Computed properties of Nb2CSi (Pmn21)

Nb2CSi was built from Zr2CSi (Pmn21; itself made from TiSi by substitution) by replacing Zr by Nb.

Structure relaxed by PBEsol in our DFT code. Relaxed separately: the machine-learned potential PET-OMat-S.

Computing times, on virtual CPUs of a shared AMD EPYC server
Method | k-points | One run
PBEsol (our DFT code) | 12×6×8 | 70 s on 1 CPU
MS1 (VASP) | 12×6×8 | not given
r2SCAN (VASP) | 12×6×8 | not given
HSE06 (VASP) | 10×6×6 | not given
PET-OMat-S | n/a | under 1 s on 1 CPU
One run is the wall time to compute the 8-atom cell from scratch, at fixed geometry with those k-points, plus any analysis of its bands, orbitals and charges, which differs between methods. HSE06 (VASP) takes its exact exchange from every second k-point along each axis.

The formation energy's elemental references include diamond-cubic C. The resistivity is only the part that phonons cause in a perfect, ordered crystal, by the Boltzmann equation with harmonic phonons and no thermal expansion. In tests, half of 74 compounds measured 1.1 to 2 times r2SCAN's value, or 1.2 to 2.1 times PBEsol's, in part from their defects. A quarter measured more, carbides often several times as much, and a few about a third less than was computed. The mean over directions is the inverse of the mean conductivity, and is near a polycrystal's value.

data_Nb2CSi
_symmetry_space_group_name_H-M 'Pmn21'
_symmetry_Int_Tables_number 31
_cell_length_a 3.044
_cell_length_b 6.847
_cell_length_c 5.344
_cell_angle_alpha 90
_cell_angle_beta 90
_cell_angle_gamma 90
loop_
_atom_site_label
_atom_site_fract_x
_atom_site_fract_y
_atom_site_fract_z
C1 0 0.673 0.744
Si1 0 0.1988 0.8261
Nb1 0 0.1231 0.3224
Nb2 0 0.5234 0.1076

At 0 K, PBEsol finds no imaginary vibration in a supercell of 128 atoms.

Formation energy (eV/atom): PBEsol gives −0.452, PET-OMat-S gives −0.365
Volume per atom (Å³): PBEsol gives 13.92, PET-OMat-S gives 14.33
Resistivity from phonons at 300 K (mean over directions), in μΩ cm: PBEsol gives 35.6
Bulk modulus (GPa): PBEsol gives 187, PET-OMat-S gives 165

It has no band gap in PBEsol, and the states at the Fermi level are mainly Nb d. It has none in HSE06 either. r2SCAN in our DFT code has no result, as its relaxation didn't settle in 14 steps. The hybrid HSE06 in our DFT code has no result, as its relaxation didn't settle in 14 steps.